Relaxed structures: PbMg3S4

Hydrostatic pressure was applied to PbMg3S4. The atoms and the lattice relaxed at each pressure.

PbMg3S4 (R3m), unstable to distortion according to a learned potential, relaxed in r2SCAN (VASP):
{"group": "R3m", "cell": {"a": 4.05, "c": 42.594}, "sites": [["Mg", "3a", 0, 0, 0.258], ["Mg", "3a", 0, 0, 0.742], ["Mg", "3a", 0, 0, 0.9999], ["Pb", "3a", 0, 0, 0.4985], ["S", "3a", 0, 0, 0.1996], ["S", "3a", 0, 0, 0.4267], ["S", "3a", 0, 0, 0.6837], ["S", "3a", 0, 0, 0.9416]]}

PbMg3S4 (R3m), at 1 GPa, relaxed in PBE (VASP):
{"group": "R3m", "cell": {"a": 4.057, "c": 42.52}, "sites": [["Mg", "3a", 0, 0, 0.0001], ["Mg", "3a", 0, 0, 0.2579], ["Mg", "3a", 0, 0, 0.7421], ["Pb", "3a", 0, 0, 0.5016], ["S", "3a", 0, 0, 0.0585], ["S", "3a", 0, 0, 0.3162], ["S", "3a", 0, 0, 0.5731], ["S", "3a", 0, 0, 0.8005]]}

PbMg3S4 (R3m), at 1 GPa, relaxed in r2SCAN (VASP):
{"group": "R3m", "cell": {"a": 4.022, "c": 42.378}, "sites": [["Mg", "3a", 0, 0, 0.0001], ["Mg", "3a", 0, 0, 0.258], ["Mg", "3a", 0, 0, 0.742], ["Pb", "3a", 0, 0, 0.5017], ["S", "3a", 0, 0, 0.0584], ["S", "3a", 0, 0, 0.3162], ["S", "3a", 0, 0, 0.5732], ["S", "3a", 0, 0, 0.8003]]}

PbMg3S4 (R3m), at 2 GPa, relaxed in PBE (VASP):
{"group": "R3m", "cell": {"a": 4.029, "c": 42.305}, "sites": [["Mg", "3a", 0, 0, 0.2579], ["Mg", "3a", 0, 0, 0.7421], ["Mg", "3a", 0, 0, 0.9999], ["Pb", "3a", 0, 0, 0.4982], ["S", "3a", 0, 0, 0.1996], ["S", "3a", 0, 0, 0.427], ["S", "3a", 0, 0, 0.6838], ["S", "3a", 0, 0, 0.9415]]}

PbMg3S4 (R3m), at 2 GPa, relaxed in r2SCAN (VASP):
{"group": "R3m", "cell": {"a": 3.997, "c": 42.186}, "sites": [["Mg", "3a", 0, 0, 0.0001], ["Mg", "3a", 0, 0, 0.2581], ["Mg", "3a", 0, 0, 0.7421], ["Pb", "3a", 0, 0, 0.5019], ["S", "3a", 0, 0, 0.0583], ["S", "3a", 0, 0, 0.3162], ["S", "3a", 0, 0, 0.5732], ["S", "3a", 0, 0, 0.8002]]}

PbMg3S4 (R3m), at 3 GPa, relaxed in PBE (VASP):
{"group": "R3m", "cell": {"a": 4.003, "c": 42.116}, "sites": [["Mg", "3a", 0, 0, 0.0001], ["Mg", "3a", 0, 0, 0.2579], ["Mg", "3a", 0, 0, 0.7421], ["Pb", "3a", 0, 0, 0.502], ["S", "3a", 0, 0, 0.0584], ["S", "3a", 0, 0, 0.3161], ["S", "3a", 0, 0, 0.573], ["S", "3a", 0, 0, 0.8004]]}

PbMg3S4 (R3m), at 3 GPa, relaxed in r2SCAN (VASP):
{"group": "R3m", "cell": {"a": 3.972, "c": 42.017}, "sites": [["Mg", "3a", 0, 0, 0.0002], ["Mg", "3a", 0, 0, 0.2581], ["Mg", "3a", 0, 0, 0.7421], ["Pb", "3a", 0, 0, 0.5021], ["S", "3a", 0, 0, 0.0583], ["S", "3a", 0, 0, 0.3161], ["S", "3a", 0, 0, 0.5731], ["S", "3a", 0, 0, 0.8001]]}

PbMg3S4 (R3m), at 4 GPa, relaxed in PBE (VASP):
{"group": "R3m", "cell": {"a": 3.978, "c": 41.948}, "sites": [["Mg", "3a", 0, 0, 0.0001], ["Mg", "3a", 0, 0, 0.2579], ["Mg", "3a", 0, 0, 0.7422], ["Pb", "3a", 0, 0, 0.5022], ["S", "3a", 0, 0, 0.0583], ["S", "3a", 0, 0, 0.3161], ["S", "3a", 0, 0, 0.5729], ["S", "3a", 0, 0, 0.8003]]}

PbMg3S4 (R3m), at 4 GPa, relaxed in r2SCAN (VASP):
{"group": "R3m", "cell": {"a": 3.949, "c": 41.866}, "sites": [["Mg", "3a", 0, 0, 0.0002], ["Mg", "3a", 0, 0, 0.2581], ["Mg", "3a", 0, 0, 0.7421], ["Pb", "3a", 0, 0, 0.5023], ["S", "3a", 0, 0, 0.0582], ["S", "3a", 0, 0, 0.316], ["S", "3a", 0, 0, 0.573], ["S", "3a", 0, 0, 0.8]]}
